KTi2VF10 (Fdd2)

The starting structure is that of NaTi3F10 (Fdd2), with the Ti on one of its sites replaced by V, and Na replaced by K.

VASP relaxed the atoms and the lattice in PBE+U, with PBE PAW potentials (F, K_sv, Ti_pv, V_pv), a 520 eV cutoff, Gaussian smearing of 0.05 eV, U = 3.25 eV on V d and 4×4×4 k-points along the computed cell's own vectors. r2SCAN was run once at that geometry, with no U, from the same starting spins. The spins are collinear and spin–orbit coupling is left out, so no moment has an orbital part. An atom's moment is the part within a sphere round it, so the atoms' moments needn't add up to the cell's. In a test, such moments on V to Ni lay typically 0.2 to 0.4 μB from measured ordered moments. In a test, a search of spin orders like the one below ended with antiparallel spins for three in four known antiferromagnets, and with parallel ones for seven in eight ferromagnets.

Computing times, on virtual CPUs of a shared server
Method | k-points | Work | Runs | Total CPU time
PBE+U (VASP) | 4×4×4 | 1 cell of 28 atoms, relaxed | 6 | 17 h
r2SCAN (VASP) | 4×4×4 | 1 cell of 28 atoms, fixed geometry | 1 | 6 h
A total includes any relaxation, mostly from another method's geometry, and further runs for band edges, spin states, other properties or references, whose cells and meshes can differ.

In a metal, r2SCAN tends to overstate moments. The PBE+U formation energy is against the pure elements, each relaxed by the same method but with no U on V. It includes the fitted corrections of Wang et al. (2021) that the Materials Project uses: −0.462 eV for each F and −1.700 eV for each V. In a test on known compounds, such values lay typically 0.05 eV per atom from measured enthalpies, and over 0.18 in one case of ten. It doesn't show whether the crystal is stable against other compounds.

The crystal is orthorhombic, Fdd2 (No. 43), with a = 13.493 Å, b = 16.738 Å, c = 7.770 Å. These and the sites are of the conventional cell, and the computed one has 28 atoms.

Element | Site | Position | Spin moment in PBE+U (μB) | Spin moment in r2SCAN (μB)
F | 16b | 0.2467, 0.1020, 0.2290 | −0.01 | −0.01
F | 16b | 0.0330, 0.2445, 0.2419 | 0.00 | 0.00
F | 16b | 0.1421, 0.2428, 0.5506 | 0.01 | 0.00
F | 16b | 0.2498, 0.1219, 0.7483 | −0.01 | −0.01
F | 16b | 0.1083, 0.0065, 0.6904 | 0.01 | 0.00
K | 8a | 0, 0, 0.9970 | 0.00 | 0.00
Ti | 16b | 0.0002, 0.2429, 0.4936 | 0.53 | 0.58
V | 8a | 0, 0, 0.4961 | 2.69 | 2.57

Property | Method and value
Net spin moment of the 28-atom cell | PBE+U gives 8.00 μB, r2SCAN gives 7.99 μB
Formation energy | PBE+U gives −3.529 eV/atom
Volume | PBE+U gives 15.67 Å³ per atom

In PBE+U the state given has parallel spins, and no gap or one of under 0.1 eV. Its spins started with sizes of 0.6 μB on Ti and 3 μB on V. The crystal was first relaxed from a start with parallel spins, and two other patterns of signs were then tried at that geometry. The first state is the one given. The nearest other had antiparallel spins that cancel, and lay 3 meV per atom of Ti or V above it. So small a difference leaves the true order open. The relaxation kept the symmetry of the atoms and their starting spins. Any distortions of under 0.02 Å were then averaged out.